Relaxed structures: TiRh4Al3

In TiRh4Al3, every Rh atom was replaced by Cu, Pt or Au. Each began in the structure of TiRh4Al3, and the atoms and the lattice relaxed within its symmetry.

TiRh4Al3 (P4/mmm), relaxed in LDA (VASP):
{"group": "P4/mmm", "cell": {"a": 4.207, "c": 5.972}, "sites": [["Al", "1b", 0, 0, 0.5], ["Al", "1c", 0.5, 0.5, 0], ["Al", "1d", 0.5, 0.5, 0.5], ["Rh", "4i", 0, 0.5, 0.2529], ["Ti", "1a", 0, 0, 0]]}

TiRh4Al3 (P4/mmm), relaxed in N12 (VASP):
{"group": "P4/mmm", "cell": {"a": 4.222, "c": 6.065}, "sites": [["Al", "1b", 0, 0, 0.5], ["Al", "1c", 0.5, 0.5, 0], ["Al", "1d", 0.5, 0.5, 0.5], ["Rh", "4i", 0, 0.5, 0.2527], ["Ti", "1a", 0, 0, 0]]}

TiRh4Al3 (P4/mmm), relaxed in r2SCAN+SOC (our DFT code):
{"group": "P4/mmm", "cell": {"a": 4.25, "c": 6.029}, "sites": [["Al", "1b", 0, 0, 0.5], ["Al", "1c", 0.5, 0.5, 0], ["Al", "1d", 0.5, 0.5, 0.5], ["Rh", "4i", 0, 0.5, 0.2531], ["Ti", "1a", 0, 0, 0]]}

TiRh4Al3 (P4/mmm), relaxed in HSEsol (our DFT code):
{"group": "P4/mmm", "cell": {"a": 4.206, "c": 5.978}, "sites": [["Al", "1b", 0, 0, 0.5], ["Al", "1c", 0.5, 0.5, 0], ["Al", "1d", 0.5, 0.5, 0.5], ["Rh", "4i", 0, 0.5, 0.2528], ["Ti", "1a", 0, 0, 0]]}

TiRh4Al3 (P4/mmm), relaxed in HSE06 (our DFT code):
{"group": "P4/mmm", "cell": {"a": 4.233, "c": 6.017}, "sites": [["Al", "1b", 0, 0, 0.5], ["Al", "1c", 0.5, 0.5, 0], ["Al", "1d", 0.5, 0.5, 0.5], ["Rh", "4i", 0, 0.5, 0.253], ["Ti", "1a", 0, 0, 0]]}

TiCu4Al3 (P4/mmm), relaxed in r2SCAN (our DFT code):
{"group": "P4/mmm", "cell": {"a": 4.081, "c": 6.339}, "sites": [["Al", "1b", 0, 0, 0.5], ["Al", "1c", 0.5, 0.5, 0], ["Al", "1d", 0.5, 0.5, 0.5], ["Cu", "4i", 0, 0.5, 0.2601], ["Ti", "1a", 0, 0, 0]]}

TiCu4Al3 (P4/mmm), relaxed in PBEsol (our DFT code):
{"group": "P4/mmm", "cell": {"a": 4.063, "c": 6.35}, "sites": [["Al", "1b", 0, 0, 0.5], ["Al", "1c", 0.5, 0.5, 0], ["Al", "1d", 0.5, 0.5, 0.5], ["Cu", "4i", 0, 0.5, 0.2593], ["Ti", "1a", 0, 0, 0]]}

TiCu4Al3 (P4/mmm), relaxed in N12 (VASP):
{"group": "P4/mmm", "cell": {"a": 4.026, "c": 6.502}, "sites": [["Al", "1b", 0, 0, 0.5], ["Al", "1c", 0.5, 0.5, 0], ["Al", "1d", 0.5, 0.5, 0.5], ["Cu", "4i", 0, 0.5, 0.2633], ["Ti", "1a", 0, 0, 0]]}

TiCu4Al3 (P4/mmm), relaxed in r2SCAN+SOC (our DFT code):
{"group": "P4/mmm", "cell": {"a": 4.081, "c": 6.339}, "sites": [["Al", "1b", 0, 0, 0.5], ["Al", "1c", 0.5, 0.5, 0], ["Al", "1d", 0.5, 0.5, 0.5], ["Cu", "4i", 0, 0.5, 0.2601], ["Ti", "1a", 0, 0, 0]]}

TiCu4Al3 (P4/mmm), relaxed in HSEsol (our DFT code):
{"group": "P4/mmm", "cell": {"a": 4.059, "c": 6.358}, "sites": [["Al", "1b", 0, 0, 0.5], ["Al", "1c", 0.5, 0.5, 0], ["Al", "1d", 0.5, 0.5, 0.5], ["Cu", "4i", 0, 0.5, 0.2585], ["Ti", "1a", 0, 0, 0]]}

TiCu4Al3 (P4/mmm), relaxed in HSE06 (our DFT code):
{"group": "P4/mmm", "cell": {"a": 4.093, "c": 6.426}, "sites": [["Al", "1b", 0, 0, 0.5], ["Al", "1c", 0.5, 0.5, 0], ["Al", "1d", 0.5, 0.5, 0.5], ["Cu", "4i", 0, 0.5, 0.2586], ["Ti", "1a", 0, 0, 0]]}

TiPt4Al3 (P4/mmm), unstable to distortion according to a learned potential, relaxed in r2SCAN (our DFT code):
{"group": "P4/mmm", "cell": {"a": 4.587, "c": 5.624}, "sites": [["Al", "1b", 0, 0, 0.5], ["Al", "1c", 0.5, 0.5, 0], ["Al", "1d", 0.5, 0.5, 0.5], ["Pt", "4i", 0, 0.5, 0.2499], ["Ti", "1a", 0, 0, 0]]}

TiPt4Al3 (P4/mmm), unstable to distortion according to a learned potential, relaxed in PBEsol (our DFT code):
{"group": "P4/mmm", "cell": {"a": 4.578, "c": 5.593}, "sites": [["Al", "1b", 0, 0, 0.5], ["Al", "1c", 0.5, 0.5, 0], ["Al", "1d", 0.5, 0.5, 0.5], ["Pt", "4i", 0, 0.5, 0.2497], ["Ti", "1a", 0, 0, 0]]}

TiPt4Al3 (P4/mmm), unstable to distortion according to a learned potential, relaxed in N12 (VASP):
{"group": "P4/mmm", "cell": {"a": 4.568, "c": 5.598}, "sites": [["Al", "1b", 0, 0, 0.5], ["Al", "1c", 0.5, 0.5, 0], ["Al", "1d", 0.5, 0.5, 0.5], ["Pt", "4i", 0, 0.5, 0.2501], ["Ti", "1a", 0, 0, 0]]}

TiPt4Al3 (P4/mmm), unstable to distortion according to a learned potential, relaxed in r2SCAN+SOC (our DFT code):
{"group": "P4/mmm", "cell": {"a": 4.584, "c": 5.62}, "sites": [["Al", "1b", 0, 0, 0.5], ["Al", "1c", 0.5, 0.5, 0], ["Al", "1d", 0.5, 0.5, 0.5], ["Pt", "4i", 0, 0.5, 0.2501], ["Ti", "1a", 0, 0, 0]]}

TiPt4Al3 (P4/mmm), unstable to distortion according to a learned potential, relaxed in HSEsol (our DFT code):
{"group": "P4/mmm", "cell": {"a": 4.555, "c": 5.574}, "sites": [["Al", "1b", 0, 0, 0.5], ["Al", "1c", 0.5, 0.5, 0], ["Al", "1d", 0.5, 0.5, 0.5], ["Pt", "4i", 0, 0.5, 0.2498], ["Ti", "1a", 0, 0, 0]]}

TiPt4Al3 (P4/mmm), unstable to distortion according to a learned potential, relaxed in HSE06 (our DFT code):
{"group": "P4/mmm", "cell": {"a": 4.583, "c": 5.609}, "sites": [["Al", "1b", 0, 0, 0.5], ["Al", "1c", 0.5, 0.5, 0], ["Al", "1d", 0.5, 0.5, 0.5], ["Pt", "4i", 0, 0.5, 0.25], ["Ti", "1a", 0, 0, 0]]}

TiAu4Al3 (P4/mmm), relaxed in PBEsol (our DFT code):
{"group": "P4/mmm", "cell": {"a": 4.321, "c": 6.879}, "sites": [["Al", "1b", 0, 0, 0.5], ["Al", "1c", 0.5, 0.5, 0], ["Al", "1d", 0.5, 0.5, 0.5], ["Au", "4i", 0, 0.5, 0.2576], ["Ti", "1a", 0, 0, 0]]}

TiAu4Al3 (P4/mmm), relaxed in LDA (VASP):
{"group": "P4/mmm", "cell": {"a": 4.291, "c": 6.836}, "sites": [["Al", "1b", 0, 0, 0.5], ["Al", "1c", 0.5, 0.5, 0], ["Al", "1d", 0.5, 0.5, 0.5], ["Au", "4i", 0, 0.5, 0.2576], ["Ti", "1a", 0, 0, 0]]}

TiAu4Al3 (P4/mmm), relaxed in N12 (VASP):
{"group": "P4/mmm", "cell": {"a": 4.335, "c": 6.895}, "sites": [["Al", "1b", 0, 0, 0.5], ["Al", "1c", 0.5, 0.5, 0], ["Al", "1d", 0.5, 0.5, 0.5], ["Au", "4i", 0, 0.5, 0.2579], ["Ti", "1a", 0, 0, 0]]}

TiAu4Al3 (P4/mmm), relaxed in r2SCAN+SOC (our DFT code):
{"group": "P4/mmm", "cell": {"a": 4.328, "c": 6.9}, "sites": [["Al", "1b", 0, 0, 0.5], ["Al", "1c", 0.5, 0.5, 0], ["Al", "1d", 0.5, 0.5, 0.5], ["Au", "4i", 0, 0.5, 0.2581], ["Ti", "1a", 0, 0, 0]]}

TiAu4Al3 (P4/mmm), relaxed in HSEsol (our DFT code):
{"group": "P4/mmm", "cell": {"a": 4.312, "c": 6.837}, "sites": [["Al", "1b", 0, 0, 0.5], ["Al", "1c", 0.5, 0.5, 0], ["Al", "1d", 0.5, 0.5, 0.5], ["Au", "4i", 0, 0.5, 0.2567], ["Ti", "1a", 0, 0, 0]]}

TiAu4Al3 (P4/mmm), relaxed in HSE06 (our DFT code):
{"group": "P4/mmm", "cell": {"a": 4.347, "c": 6.889}, "sites": [["Al", "1b", 0, 0, 0.5], ["Al", "1c", 0.5, 0.5, 0], ["Al", "1d", 0.5, 0.5, 0.5], ["Au", "4i", 0, 0.5, 0.2566], ["Ti", "1a", 0, 0, 0]]}

TiPt4Al3 (P4/mmm), held on the lattice of TiRh4Al3, relaxed in r2SCAN (our DFT code):
{"group": "P4/mmm", "cell": {"a": 4.249, "c": 6.031}, "sites": [["Al", "1b", 0, 0, 0.5], ["Al", "1c", 0.5, 0.5, 0], ["Al", "1d", 0.5, 0.5, 0.5], ["Pt", "4i", 0, 0.5, 0.2529], ["Ti", "1a", 0, 0, 0]]}

TiPt4Al3 (P4/mmm), held on the lattice of TiRh4Al3, relaxed in PBEsol (our DFT code):
{"group": "P4/mmm", "cell": {"a": 4.236, "c": 6.011}, "sites": [["Al", "1b", 0, 0, 0.5], ["Al", "1c", 0.5, 0.5, 0], ["Al", "1d", 0.5, 0.5, 0.5], ["Pt", "4i", 0, 0.5, 0.2528], ["Ti", "1a", 0, 0, 0]]}

TiPt4Al3 (P4/mmm), held on the lattice of TiRh4Al3, relaxed in N12 (VASP):
{"group": "P4/mmm", "cell": {"a": 4.221, "c": 6.066}, "sites": [["Al", "1b", 0, 0, 0.5], ["Al", "1c", 0.5, 0.5, 0], ["Al", "1d", 0.5, 0.5, 0.5], ["Pt", "4i", 0, 0.5, 0.2541], ["Ti", "1a", 0, 0, 0]]}

TiPt4Al3 (P4/mmm), held on the lattice of TiRh4Al3, relaxed in r2SCAN+SOC (our DFT code):
{"group": "P4/mmm", "cell": {"a": 4.25, "c": 6.029}, "sites": [["Al", "1b", 0, 0, 0.5], ["Al", "1c", 0.5, 0.5, 0], ["Al", "1d", 0.5, 0.5, 0.5], ["Pt", "4i", 0, 0.5, 0.2533], ["Ti", "1a", 0, 0, 0]]}

TiPt4Al3 (P4/mmm), held on the lattice of TiRh4Al3, relaxed in HSEsol (our DFT code):
{"group": "P4/mmm", "cell": {"a": 4.205, "c": 5.978}, "sites": [["Al", "1b", 0, 0, 0.5], ["Al", "1c", 0.5, 0.5, 0], ["Al", "1d", 0.5, 0.5, 0.5], ["Pt", "4i", 0, 0.5, 0.2517], ["Ti", "1a", 0, 0, 0]]}

TiPt4Al3 (P4/mmm), held on the lattice of TiRh4Al3, relaxed in HSE06 (our DFT code):
{"group": "P4/mmm", "cell": {"a": 4.233, "c": 6.015}, "sites": [["Al", "1b", 0, 0, 0.5], ["Al", "1c", 0.5, 0.5, 0], ["Al", "1d", 0.5, 0.5, 0.5], ["Pt", "4i", 0, 0.5, 0.2519], ["Ti", "1a", 0, 0, 0]]}
